Trigonal MgBeCd4Se6 from first principles

MgBeCd4Se6 was derived from MgBeZn4Se6 (P3m1; itself made from ZnSe by substitution) by replacing Zn by Cd.

The geometry is from r2SCAN (VASP, 500 eV cutoff) under symmetry constraints. Single-point runs followed with the hybrid HSE06 (VASP). Values from PBEsol (ABINIT) follow a separate relaxation.

Computing times, on virtual CPUs of a shared Intel Xeon server
Method | k-points | One run
r2SCAN (VASP) | 9×9×2 | not given
r2SCAN (GPAW) | 9×9×2 | 4.8 min on 8 CPUs
PBEsol (ABINIT) | 9×9×2 | not given
GLLB-SC (GPAW) | 9×9×2 | 3 min on 2 CPUs
SCAN+rVV10 (VASP) | 9×9×2 | not given
HSE06 (VASP) | 5×5×1 | not given
One run is the wall time to compute the 12-atom cell from scratch, at fixed geometry with those k-points, plus any analysis of its bands, orbitals and charges, which differs between methods.

A machine-learned potential finds that this structure, once disturbed, distorts and gains at least 16 meV per atom.

The crystal is trigonal (P3m1). Its primitive cell in extended XYZ format, in Å:
12
Lattice="4.2034 0 0 -2.1017 3.6402 0 0 0 20.8245" pbc="T T T"
Be 0 0 0.012
Mg 0 2.427 3.203
Cd 2.102 1.213 6.696
Cd 0 0 10.35
Cd 0 2.427 14
Cd 2.102 1.213 17.651
Se 0 2.427 0.629
Se 2.102 1.213 4.054
Se 0 0 7.714
Se 0 2.427 11.364
Se 2.102 1.213 15.014
Se 0 0 18.642

Mg has 4 Se at 2.57 Å; Be has 4 Se at 2.19 to 2.50 Å; Cd has 4 Se at 2.62 to 2.64 Å.

At 0 K, the machine-learned potential SevenNet-0 finds no imaginary vibration in a supercell of 48 atoms.

Property | Method and value
Band gap (eV) | r2SCAN gives 1.37, HSE06 gives 1.84, PBEsol gives 0.82
Formation energy (eV/atom) | r2SCAN gives −0.834
Volume per atom (Å³) | r2SCAN gives 26.55, PBEsol gives 25.94
Harmonic-mean electron mass (m_e) | r2SCAN gives 0.138
Harmonic-mean hole mass (m_e) | r2SCAN gives 0.36

In r2SCAN the gap is direct; the valence edge is mainly Se p; the conduction edge is mainly Cd s and Se s.